Relaxed structures: AuSn4Sb2

Films of AuSn4Sb2 with (100) faces were cut to different thicknesses. Each has the bulk's composition, and bare surfaces. Indices refer to the conventional cell of the ordered crystal (C2/m). The in-plane lattice was held at the bulk's, and all atoms relaxed.

The (100) surface of AuSn4Sb2 (C2/m), 5.9 Å film, relaxed in r2SCAN (VASP):
7
Lattice="4.2592 0 0 0 7.9285 0 0 0 16.6078" pbc="T T F"
Sn 2.13 4.23 5.993
Sb 0 2.239 6.087
Sn 0 7.728 8.056
Au 2.13 5.799 8.304
Sn 0 3.87 8.552
Sb 0 1.43 10.521
Sn 2.13 7.368 10.615

The (100) surface of AuSn4Sb2 (C2/m), 5.9 Å film, relaxed in PBEsol (VASP):
7
Lattice="4.1911 0 0 0 7.8732 0 0 0 16.6078" pbc="T T F"
Sn 2.096 4.204 6.005
Sb 0 2.193 6.088
Sn 0 7.685 8.066
Au 2.096 5.759 8.304
Sn 0 3.832 8.542
Sb 0 1.451 10.52
Sn 2.096 7.313 10.603

The (100) surface of AuSn4Sb2 (C2/m), 17.8 Å film, relaxed in r2SCAN (VASP):
21
Lattice="4.2592 0 0 0 7.9285 0 0 0 28.5" pbc="T T F"
Sn 2.13 3.905 6.146
Sb 0 1.895 6.457
Sn 0 6.286 6.75
Au 2.13 5.643 8.408
Sb 0 1.99 9.325
Sn 2.13 0.092 9.72
Sn 0 4.826 10.057
Sn 0 1.565 12.532
Sn 2.13 4.577 12.523
Sb 2.13 7.564 12.624
Au 0 3.669 14.25
Sb 2.13 7.703 15.876
Sn 2.13 2.762 15.977
Sn 0 5.774 15.968
Sn 0 2.513 18.443
Sn 2.13 7.247 18.78
Sb 0 5.349 19.175
Au 2.13 1.696 20.092
Sn 0 1.053 21.75
Sb 0 5.444 22.043
Sn 2.13 3.434 22.354

The (100) surface of AuSn4Sb2 (C2/m), 17.8 Å film, relaxed in PBEsol (VASP):
21
Lattice="4.1911 0 0 0 7.8732 0 0 0 28.5" pbc="T T F"
Sn 2.096 3.855 6.253
Sb 0 1.809 6.519
Sn 0 6.334 6.779
Au 2.096 5.612 8.434
Sb 0 2.003 9.373
Sn 2.096 0.072 9.791
Sn 0 4.847 10.101
Sn 0 1.558 12.517
Sn 2.096 4.451 12.526
Sb 2.096 7.444 12.693
Au 0 3.644 14.25
Sb 2.096 7.717 15.807
Sn 2.096 2.836 15.974
Sn 0 5.73 15.983
Sn 0 2.44 18.399
Sn 2.096 7.216 18.709
Sb 0 5.284 19.127
Au 2.096 1.676 20.066
Sn 0 0.954 21.721
Sb 0 5.479 21.981
Sn 2.096 3.432 22.247
